Relaxed structures: ZrTiS4

In ZrTiS4, one S atom in 24 (next to 2 Ti and 1 Zr) was replaced by As, Se or Br. All runs used one cell of 36 atoms, in which the atoms and the lattice relaxed.

ZrTiS4 (C2/m), relaxed in r2SCAN+D3(BJ)-ATM:
{"group": "C2/m", "cell": {"a": 13.135, "b": 3.549, "c": 6.149, "beta": 117.71}, "sites": [["S", "4i", 0.1205, 0, 0.7735], ["S", "4i", 0.1237, 0.5, 0.3033], ["Ti", "2d", 0, 0.5, 0.5], ["Zr", "2a", 0, 0, 0]]}

As substituting for S (next to 2 Ti and 1 Zr) in ZrTiS4 (C2/m), 1 in 24, relaxed in r2SCAN+D3(BJ):
36
Lattice="3.8087 5.3323 5.2159 -3.8087 5.3323 -5.2159 -9.1538 -5.3323 5.867" pbc="T T T"
Ti -5.138 3.553 -2.44
S -7.286 3.552 -1.308
S -4.301 1.762 -0.985
As -4.153 5.332 -0.898
Zr 0.007 3.548 0.009
Zr 0.007 7.117 0.009
Zr -6.482 1.771 0.322
S -2.161 0 1.337
S -2.194 3.589 1.278
S -2.194 7.075 1.278
S -8.675 1.781 1.632
S 0.824 1.78 1.61
S 0.814 5.332 1.625
S 0.824 8.884 1.61
S -5.679 0 1.942
S -5.688 3.554 1.946
Ti -1.329 1.779 2.776
Ti -1.338 5.332 2.762
Ti -7.84 0 3.092
Ti -7.821 3.547 3.094
S -3.477 1.78 3.908
S -3.491 5.332 3.918
S -9.973 0 4.247
S -0.492 3.571 4.231
S -9.967 -3.553 4.256
S -9.967 3.553 4.256
S -6.971 -1.766 4.542
S -6.971 1.766 4.542
S -6.966 5.332 4.546
Zr -2.751 0 5.549
Zr -2.673 3.561 5.538
Zr -9.135 5.332 5.862
S -4.866 3.551 6.848
S -4.893 0 6.877
S -1.879 1.778 7.161
Ti -4.013 1.786 8.309

As substituting for S (next to 2 Ti and 1 Zr) in ZrTiS4 (C2/m), 1 in 24, relaxed in rVV10:
36
Lattice="3.8181 5.3865 5.2523 -3.8181 5.3865 -5.2523 -9.2165 -5.3865 5.9372" pbc="T T T"
Ti -5.168 3.592 -2.452
S -7.339 3.586 -1.311
S -4.313 1.784 -0.976
As -4.149 5.387 -0.878
Zr -6.518 1.787 0.338
S -2.187 0 1.344
S -2.216 3.629 1.285
S -2.216 7.144 1.285
S 0.836 1.796 1.629
S 0.831 5.387 1.645
S 0.836 8.977 1.629
S -8.737 1.799 1.658
S -5.702 0 1.97
S -5.714 3.594 1.974
Ti -1.35 1.795 2.8
Ti -1.344 5.387 2.792
Ti -7.893 0 3.139
Ti -7.869 3.58 3.135
S -3.521 1.8 3.942
S -3.531 5.387 3.954
S -10.041 -3.587 4.314
S -10.044 0 4.305
S -10.041 3.587 4.314
S -0.495 3.603 4.277
S -7.006 -1.784 4.602
S -7.006 1.784 4.602
S -7.003 5.387 4.606
Zr -2.797 0 5.598
Zr -2.7 3.599 5.59
Zr -9.194 5.387 5.93
Zr -9.202 -1.805 5.95
Zr -9.202 1.805 5.95
S -4.951 0 6.939
S -4.919 3.587 6.91
S -1.896 1.793 7.226
Ti -4.051 1.806 8.387

As substituting for S (next to 2 Ti and 1 Zr) in ZrTiS4 (C2/m), 1 in 24, relaxed in r2SCAN+D3(BJ)-ATM:
36
Lattice="3.8387 5.3401 5.2333 -3.8387 5.3401 -5.2333 -9.1951 -5.3401 5.8639" pbc="T T T"
Ti -5.169 3.558 -2.453
S -7.319 3.558 -1.319
S -4.336 1.763 -0.998
As -4.187 5.34 -0.91
Zr 0.006 3.553 0.008
Zr 0.006 7.127 0.008
Zr -6.517 1.774 0.312
S -2.161 0 1.341
S -2.195 3.594 1.281
S -2.195 7.087 1.281
S -8.712 1.784 1.624
S 0.823 1.783 1.61
S 0.812 5.34 1.626
S 0.823 8.897 1.61
S -5.716 0 1.933
S -5.725 3.559 1.937
Ti -1.331 1.782 2.78
Ti -1.342 5.34 2.764
Ti -7.879 0 3.085
Ti -7.86 3.551 3.087
S -3.48 1.782 3.914
S -3.496 5.34 3.924
S -10.013 0 4.24
S -0.497 3.577 4.236
S -10.007 -3.559 4.251
S -10.007 3.559 4.251
S -7.012 -1.768 4.537
S -7.012 1.768 4.537
S -7.006 5.34 4.54
Zr -2.678 3.566 5.545
Zr -2.757 0 5.557
Zr -9.175 5.34 5.859
S -4.9 0 6.886
S -4.873 3.556 6.857
S -1.887 1.781 7.17
Ti -4.021 1.789 8.32

Se substituting for S (next to 2 Ti and 1 Zr) in ZrTiS4 (C2/m), 1 in 24, relaxed in r2SCAN+D3(BJ):
36
Lattice="3.8928 5.3255 5.2785 -3.8928 5.3255 -5.2785 -9.1929 -5.3255 5.8199" pbc="T T T"
Ti -5.229 3.527 -2.522
S -7.366 3.547 -1.362
S -4.364 1.767 -1.041
Se -4.234 5.326 -0.962
Zr -6.55 1.772 0.268
S -2.176 0 1.332
S -2.174 3.56 1.311
S -2.174 7.091 1.311
S -8.732 1.774 1.586
S 0.823 1.775 1.615
S 0.825 5.326 1.624
S 0.823 8.876 1.615
S -5.727 0 1.884
S -5.742 3.554 1.885
Ti -1.337 1.798 2.756
Ti -1.316 5.326 2.782
Ti -7.876 0 3.039
Ti -7.871 3.546 3.045
S -3.473 1.778 3.916
S -3.474 5.326 3.922
S -10.016 -3.545 4.206
S -10.002 0 4.198
S -10.016 3.545 4.206
S -0.472 3.558 4.238
S -7.005 -1.775 4.495
S -7.005 1.775 4.495
S -7.014 5.326 4.499
Zr -2.712 0 5.548
Zr -2.657 3.554 5.547
Zr -9.177 -1.777 5.82
Zr -9.177 1.777 5.82
S -4.86 0 6.883
S -4.839 3.551 6.864
S -1.849 1.772 7.163
Ti -3.978 1.779 8.324
Zr -5.299 0 11.094

Se substituting for S (next to 2 Ti and 1 Zr) in ZrTiS4 (C2/m), 1 in 24, relaxed in rVV10:
36
Lattice="3.8857 5.3794 5.3062 -3.8857 5.3794 -5.3062 -9.2404 -5.3794 5.8978" pbc="T T T"
Ti -5.249 3.561 -2.533
S -7.402 3.583 -1.354
S -4.36 1.787 -1.021
Se -4.221 5.379 -0.94
Zr -6.57 1.787 0.294
S -2.203 0 1.339
S -2.196 3.599 1.32
S -2.196 7.16 1.32
S -8.779 1.793 1.619
S 0.833 1.791 1.633
S 0.84 5.379 1.641
S 0.833 8.967 1.633
S -5.736 0 1.925
S -5.751 3.59 1.924
Ti -1.363 1.819 2.773
Ti -1.32 5.379 2.816
Ti -7.918 0 3.09
Ti -7.903 3.582 3.095
S -3.516 1.797 3.952
S -3.514 5.379 3.959
S -10.076 -3.58 4.27
S -10.059 0 4.263
S -10.076 3.58 4.27
S -0.474 3.592 4.285
S -7.025 -1.793 4.564
S -7.025 1.793 4.564
S -7.034 5.379 4.569
Zr -2.744 0 5.598
Zr -2.684 3.592 5.6
Zr -9.218 -1.797 5.9
Zr -9.218 1.797 5.9
Zr -9.234 5.379 5.891
S -4.913 0 6.946
S -4.893 3.587 6.925
S -1.865 1.789 7.231
Ti -4.017 1.798 8.401

Se substituting for S (next to 2 Ti and 1 Zr) in ZrTiS4 (C2/m), 1 in 24, relaxed in r2SCAN+D3(BJ)-ATM:
36
Lattice="3.9295 5.3329 5.3002 -3.9295 5.3329 -5.3002 -9.2368 -5.3329 5.8123" pbc="T T T"
Ti -5.266 3.532 -2.54
S -7.404 3.553 -1.378
S -4.404 1.77 -1.058
Se -4.271 5.333 -0.978
Zr -6.591 1.774 0.253
S -2.175 0 1.336
S -2.175 3.565 1.314
S -2.175 7.101 1.314
S -8.773 1.777 1.574
S 0.822 1.778 1.615
S 0.824 5.333 1.624
S 0.822 8.888 1.615
S -5.769 0 1.871
S -5.783 3.558 1.872
Ti -1.337 1.801 2.76
Ti -1.318 5.333 2.785
Ti -7.919 0 3.028
Ti -7.913 3.551 3.034
S -3.475 1.78 3.922
S -3.477 5.333 3.928
S -10.06 -3.55 4.197
S -10.046 0 4.19
S -10.06 3.55 4.197
S -0.475 3.563 4.242
S -7.049 -1.777 4.485
S -7.049 1.777 4.485
S -7.058 5.333 4.489
Zr -2.714 0 5.556
Zr -2.661 3.559 5.554
Zr -9.222 -1.779 5.812
Zr -9.222 1.779 5.812
S -4.863 0 6.892
S -4.843 3.556 6.874
S -1.854 1.775 7.172
Ti -3.983 1.782 8.334
Zr -5.307 0 11.108

Br substituting for S (next to 2 Ti and 1 Zr) in ZrTiS4 (C2/m), 1 in 24, spin-polarized, relaxed in r2SCAN+D3(BJ):
36
Lattice="3.9172 5.3287 5.2993 -3.9172 5.3287 -5.2993 -9.2086 -5.3287 5.8125" pbc="T T T"
Ti -5.286 3.4 -2.628
S -7.375 3.564 -1.381
S -4.389 1.767 -1.062
Br -4.248 5.329 -0.931
Zr -0.021 0 0.02
Zr -6.6 1.78 0.249
S -2.173 3.575 1.275
S -2.173 7.082 1.275
S -2.163 0 1.366
S -8.761 1.77 1.58
S 0.811 1.786 1.64
S 0.856 5.329 1.626
S 0.811 8.871 1.64
S -5.748 0 1.862
S -5.762 3.562 1.857
Ti -1.369 1.929 2.671
Ti -1.285 5.329 2.83
Ti -7.892 0 2.976
Ti -7.878 3.543 3.082
S -3.458 1.765 3.918
S -3.47 5.329 3.907
S -10.024 -3.541 4.204
S -10.018 0 4.208
S -10.024 3.541 4.204
S -0.472 3.561 4.238
S -6.988 -1.783 4.48
S -6.988 1.783 4.48
S -7.031 5.329 4.511
Zr -2.683 3.548 5.548
Zr -2.807 0 5.626
Zr -9.13 -1.76 5.791
Zr -9.13 1.76 5.791
S -4.884 0 6.912
S -4.844 3.559 6.879
S -1.844 1.766 7.156
Ti -3.961 1.786 8.381

Br substituting for S (next to 2 Ti and 1 Zr) in ZrTiS4 (C2/m), 1 in 24, spin-polarized, relaxed in rVV10:
36
Lattice="3.9096 5.3855 5.3281 -3.9096 5.3855 -5.3281 -9.2523 -5.3855 5.8896" pbc="T T T"
Ti -5.3 3.434 -2.645
S -7.405 3.603 -1.369
S -4.381 1.786 -1.048
Br -4.238 5.386 -0.912
Zr -0.022 0 0.02
Zr -6.619 1.802 0.273
S -2.199 3.614 1.285
S -2.199 7.158 1.285
S -2.193 0 1.372
S -8.806 1.787 1.609
S 0.871 5.386 1.639
S 0.82 1.804 1.656
S 0.82 8.967 1.656
S -5.758 0 1.905
S -5.765 3.598 1.898
Ti -1.39 1.952 2.683
Ti -1.289 5.386 2.875
Ti -7.934 0 3.007
Ti -7.903 3.582 3.144
S -3.505 5.386 3.942
S -3.495 1.782 3.959
S -10.078 -3.579 4.263
S -10.076 0 4.272
S -10.078 3.579 4.263
S -0.472 3.6 4.28
S -7.005 -1.805 4.548
S -7.005 1.805 4.548
S -7.046 5.386 4.584
Zr -2.71 3.584 5.601
Zr -2.839 0 5.688
Zr -9.167 -1.777 5.864
Zr -9.167 1.777 5.864
S -4.896 3.599 6.937
S -4.936 0 6.978
S -1.856 1.788 7.226
Ti -3.993 1.803 8.472

Br substituting for S (next to 2 Ti and 1 Zr) in ZrTiS4 (C2/m), 1 in 24, spin-polarized, relaxed in r2SCAN+D3(BJ)-ATM:
36
Lattice="3.9539 5.3375 5.3229 -3.9539 5.3375 -5.3229 -9.2521 -5.3375 5.8067" pbc="T T T"
Ti -5.323 3.399 -2.648
S -7.413 3.569 -1.395
S -4.429 1.77 -1.078
Br -4.285 5.338 -0.946
Zr -0.024 0 0.023
Zr -6.639 1.783 0.233
S -2.175 3.582 1.276
S -2.175 7.093 1.276
S -2.161 0 1.375
S -8.801 1.773 1.568
S 0.81 1.791 1.64
S 0.855 5.338 1.626
S 0.81 8.884 1.64
S -5.791 0 1.85
S -5.804 3.568 1.845
Ti -1.369 1.939 2.675
Ti -1.287 5.338 2.833
Ti -7.936 0 2.962
Ti -7.919 3.549 3.073
S -3.459 1.768 3.928
S -3.473 5.338 3.916
S -10.065 -3.548 4.196
S -10.062 0 4.2
S -10.065 3.548 4.196
S -0.475 3.568 4.244
S -7.032 -1.786 4.47
S -7.032 1.786 4.47
S -7.075 5.338 4.503
Zr -2.808 0 5.635
Zr -2.685 3.554 5.556
Zr -9.174 -1.762 5.784
Zr -9.174 1.762 5.784
S -4.887 0 6.924
S -4.847 3.564 6.891
S -1.85 1.77 7.168
Ti -3.965 1.788 8.396
